Relaxed structures: NiO

In NiO, every Ni atom was replaced by Mg or Zn. Each began in the structure of NiO, and the atoms and the lattice relaxed within its symmetry.

NiO (R-3m), spin-polarized, relaxed in AM05 (SIESTA):
{"group": "R-3m", "cell": {"a": 2.929, "c": 7.046}, "sites": [["Ni", "3a", 0, 0, 0], ["O", "3b", 0, 0, 0.5]]}

ZnO (R-3m), held on the lattice of NiO, relaxed in PBEsol (VASP):
{"group": "R-3m", "cell": {"a": 2.923, "c": 7.091}, "sites": [["O", "3b", 0, 0, 0.5], ["Zn", "3a", 0, 0, 0]]}

ZnO (R-3m), held on the lattice of NiO, relaxed in AM05 (SIESTA):
{"group": "R-3m", "cell": {"a": 2.929, "c": 7.048}, "sites": [["O", "3b", 0, 0, 0.5], ["Zn", "3a", 0, 0, 0]]}
